Relaxed structures: Hf2Co4Ga3

Films of Hf2Co4Ga3 with (010) faces were cut to different thicknesses. Each has the bulk's composition, and bare surfaces. Indices refer to the conventional cell of the ordered crystal (C2/m). The in-plane lattice was held at the bulk's, and all atoms relaxed.

Hf2Co4Ga3 (C2/m), spin-polarized, relaxed in PBEsol:
{"group": "C2/m", "cell": {"a": 7.343, "b": 4.292, "c": 7.866, "beta": 99.18}, "sites": [["Co", "4i", 0.0487, 0, 0.3244], ["Co", "4i", 0.1838, 0.5, 0.1032], ["Ga", "2a", 0, 0, 0], ["Ga", "4i", 0.2331, 0.5, 0.4111], ["Hf", "4i", 0.1318, 0.5, 0.776]]}

The (010) surface of Hf2Co4Ga3 (C2/m), 4.3 Å film, spin-polarized, relaxed in PBEsol:
18
Lattice="7.8665 -0.0005 0 -1.1709 7.2494 0 0 0 15.1462" pbc="T T F"
Hf 6 0.957 6.443
Ga 3.063 1.728 6.367
Ga 3.632 5.521 6.367
Hf 0.696 6.292 6.443
Ga -0.585 3.625 6.536
Co 0.694 1.469 6.7
Co 4.785 3.409 6.699
Co 1.911 3.84 6.699
Co 6.001 5.78 6.7
Co 2.496 0.216 8.448
Co 6.587 2.156 8.447
Co 0.109 5.093 8.447
Co 4.199 7.033 8.448
Ga 0 0 8.611
Hf 1.281 2.667 8.703
Hf 5.414 4.582 8.703
Ga 4.218 1.896 8.78
Ga 2.478 5.352 8.78

The (010) surface of Hf2Co4Ga3 (C2/m), 6.4 Å film, spin-polarized, relaxed in PBEsol:
27
Lattice="7.8665 -0.0005 0 -1.1709 7.2494 0 0 0 17.2925" pbc="T T F"
Ga 2.991 1.746 6.228
Ga 3.704 5.503 6.228
Hf 5.977 0.961 6.527
Ga -0.585 3.625 6.518
Hf 0.719 6.287 6.527
Co 4.774 3.315 6.612
Co 1.922 3.934 6.612
Co 0.636 1.39 6.691
Co 6.059 5.858 6.691
Ga 0 0 8.646
Co 2.516 0.245 8.646
Ga 4.247 1.929 8.646
Co 6.661 2.274 8.646
Hf 1.417 2.658 8.646
Hf 5.278 4.591 8.646
Co 0.035 4.975 8.646
Ga 2.449 5.32 8.646
Co 4.179 7.004 8.646
Co 0.636 1.39 10.602
Co 6.059 5.858 10.602
Co 4.774 3.315 10.681
Co 1.922 3.934 10.681
Hf 5.977 0.961 10.765
Ga -0.585 3.625 10.774
Hf 0.719 6.287 10.765
Ga 2.991 1.746 11.065
Ga 3.704 5.503 11.065

The (010) surface of Hf2Co4Ga3 (C2/m), 8.6 Å film, spin-polarized, relaxed in PBEsol:
36
Lattice="7.8665 -0.0005 0 -1.1709 7.2494 0 0 0 19.4387" pbc="T T F"
Ga 2.986 1.751 6.229
Ga 3.71 5.498 6.229
Hf 6.013 0.963 6.498
Ga -0.585 3.625 6.514
Hf 0.683 6.286 6.498
Co 4.785 3.33 6.63
Co 1.911 3.919 6.63
Co 0.656 1.404 6.719
Co 6.04 5.845 6.719
Co 2.507 0.301 8.577
Ga 4.268 1.928 8.571
Co 6.673 2.278 8.628
Co 0.022 4.97 8.628
Ga 2.427 5.321 8.571
Co 4.188 6.948 8.577
Ga 0 0 8.661
Hf 1.381 2.672 8.694
Hf 5.315 4.577 8.694
Hf 5.9 0.952 10.745
Hf 0.795 6.297 10.745
Co 0.608 1.346 10.811
Ga -0.585 3.625 10.777
Co 6.088 5.903 10.811
Ga 3.013 1.696 10.868
Co 4.774 3.324 10.861
Co 1.922 3.925 10.861
Ga 3.683 5.553 10.868
Co 6.625 2.221 12.72
Co 0.07 5.028 12.72
Co 2.496 0.294 12.809
Co 4.199 6.955 12.809
Ga 0 0 12.924
Hf 1.268 2.662 12.941
Hf 5.427 4.587 12.941
Ga 4.295 1.873 13.21
Ga 2.4 5.375 13.21
